Relaxed structures: Sb2B3N5

In Sb2B3N5, every Sb atom was replaced by Al or Sc. Each began in the structure of Sb2B3N5, and the atoms and the lattice relaxed within its symmetry.

Al2B3N5 (R3m), held on the lattice of Sb2B3N5, relaxed in PBEsol (VASP):
{"group": "R3m", "cell": {"a": 2.838, "c": 40.615}, "sites": [["Al", "3a", 0, 0, 0.4239], ["Al", "3a", 0, 0, 0.9797], ["B", "3a", 0, 0, 0.2002], ["B", "3a", 0, 0, 0.5852], ["B", "3a", 0, 0, 0.8152], ["N", "3a", 0, 0, 0.1613], ["N", "3a", 0, 0, 0.3312], ["N", "3a", 0, 0, 0.546], ["N", "3a", 0, 0, 0.7766], ["N", "3a", 0, 0, 0.9306]]}
